Relaxed structures: Pb3CdSe4

A uniaxial stress strained Pb3CdSe4 along [110]. Positive strain is tensile. Indices refer to the conventional cell of the ordered crystal (P4/mmm). On the cubic axes of the simpler crystal in which Pb and Cd aren't told apart, [110] is of the type <100>. The atoms and the rest of the lattice relaxed, so that the only stress is the imposed one.

Pb3CdSe4 (P4/mmm), -1.5% uniaxial strain along [110], relaxed in r2SCAN (VASP):
{"group": "Cmmm", "cell": {"a": 6.01, "b": 6.112, "c": 12.068}, "sites": [["Cd", "2c", 0, 0.5, 0.5], ["Pb", "2b", 0, 0.5, 0], ["Pb", "4k", 0, 0, 0.2572], ["Se", "2a", 0, 0, 0], ["Se", "2d", 0, 0, 0.5], ["Se", "4l", 0, 0.5, 0.2659]]}

Pb3CdSe4 (P4/mmm), -1.5% uniaxial strain along [110], relaxed in PBEsol (VASP):
{"group": "Cmmm", "cell": {"a": 5.935, "b": 6.036, "c": 11.929}, "sites": [["Cd", "2c", 0, 0.5, 0.5], ["Pb", "2b", 0, 0.5, 0], ["Pb", "4k", 0, 0, 0.2559], ["Se", "2a", 0, 0, 0], ["Se", "2d", 0, 0, 0.5], ["Se", "4l", 0, 0.5, 0.2645]]}

Pb3CdSe4 (P4/mmm), -3% uniaxial strain along [110], relaxed in r2SCAN (VASP):
{"group": "Cmmm", "cell": {"a": 5.918, "b": 6.123, "c": 12.093}, "sites": [["Cd", "2c", 0, 0.5, 0.5], ["Pb", "2b", 0, 0.5, 0], ["Pb", "4k", 0, 0, 0.2569], ["Se", "2a", 0, 0, 0], ["Se", "2d", 0, 0, 0.5], ["Se", "4l", 0, 0.5, 0.2656]]}

Pb3CdSe4 (P4/mmm), -3% uniaxial strain along [110], relaxed in PBEsol (VASP):
{"group": "Cmmm", "cell": {"a": 5.844, "b": 6.045, "c": 11.952}, "sites": [["Cd", "2c", 0, 0.5, 0.5], ["Pb", "2b", 0, 0.5, 0], ["Pb", "4k", 0, 0, 0.2556], ["Se", "2a", 0, 0, 0], ["Se", "2d", 0, 0, 0.5], ["Se", "4l", 0, 0.5, 0.2641]]}

Pb3CdSe4 (P4/mmm), -4.5% uniaxial strain along [110], relaxed in r2SCAN (VASP):
{"group": "Cmmm", "cell": {"a": 5.827, "b": 6.134, "c": 12.119}, "sites": [["Cd", "2c", 0, 0.5, 0.5], ["Pb", "2b", 0, 0.5, 0], ["Pb", "4k", 0, 0, 0.2565], ["Se", "2a", 0, 0, 0], ["Se", "2d", 0, 0, 0.5], ["Se", "4l", 0, 0.5, 0.2653]]}

Pb3CdSe4 (P4/mmm), -4.5% uniaxial strain along [110], relaxed in PBEsol (VASP):
{"group": "Cmmm", "cell": {"a": 5.754, "b": 6.054, "c": 11.976}, "sites": [["Cd", "2c", 0, 0.5, 0.5], ["Pb", "2b", 0, 0.5, 0], ["Pb", "4k", 0, 0, 0.2553], ["Se", "2a", 0, 0, 0], ["Se", "2d", 0, 0, 0.5], ["Se", "4l", 0, 0.5, 0.2637]]}

Pb3CdSe4 (P4/mmm), -4.5% uniaxial strain along [110], other dimensions held, relaxed in r2SCAN (VASP):
{"group": "Cmmm", "cell": {"a": 5.827, "b": 6.101, "c": 12.042}, "sites": [["Cd", "2c", 0, 0.5, 0.5], ["Pb", "2b", 0, 0.5, 0], ["Pb", "4k", 0, 0, 0.2561], ["Se", "2a", 0, 0, 0], ["Se", "2d", 0, 0, 0.5], ["Se", "4l", 0, 0.5, 0.2648]]}

Pb3CdSe4 (P4/mmm), -4.5% uniaxial strain along [110], other dimensions held, relaxed in PBEsol (VASP):
{"group": "Cmmm", "cell": {"a": 5.754, "b": 6.025, "c": 11.912}, "sites": [["Cd", "2c", 0, 0.5, 0.5], ["Pb", "2b", 0, 0.5, 0], ["Pb", "4k", 0, 0, 0.2551], ["Se", "2a", 0, 0, 0], ["Se", "2d", 0, 0, 0.5], ["Se", "4l", 0, 0.5, 0.2635]]}
